Relaxed structures: GeSi2N4

In GeSi2N4, every Ge atom was replaced by Hf or Pb. Each began in the structure of GeSi2N4, and the atoms and the lattice relaxed within its symmetry.

HfSi2N4 (Cc), relaxed in PBEsol (GPAW):
{"group": "Cc", "cell": {"a": 6.218, "b": 9.615, "c": 5.697, "beta": 118.67}, "sites": [["Hf", "4a", 0.2038, 0.0833, 0.7763], ["N", "4a", 0.2313, 0.2754, 0.984], ["N", "4a", 0.2681, 0.2727, 0.5283], ["N", "4a", 0.4874, 0.4941, 0.9012], ["N", "4a", 0.4884, 0.0154, 0.6358], ["Si", "4a", 0.0859, 0.3092, 0.1676], ["Si", "4a", 0.2352, 0.3953, 0.7568]]}

PbSi2N4 (Cc), held on the lattice of GeSi2N4, relaxed in PBEsol (GPAW):
{"group": "Cc", "cell": {"a": 6.561, "b": 9.364, "c": 5.705, "beta": 124.99}, "sites": [["N", "4a", 0.0117, 0.4852, 0.1129], ["N", "4a", 0.2232, 0.2861, 0.9808], ["N", "4a", 0.2717, 0.2698, 0.5214], ["N", "4a", 0.4792, 0.4905, 0.4327], ["Pb", "4a", 0.1963, 0.0882, 0.807], ["Si", "4a", 0.0723, 0.3076, 0.1473], ["Si", "4a", 0.2457, 0.3948, 0.7481]]}
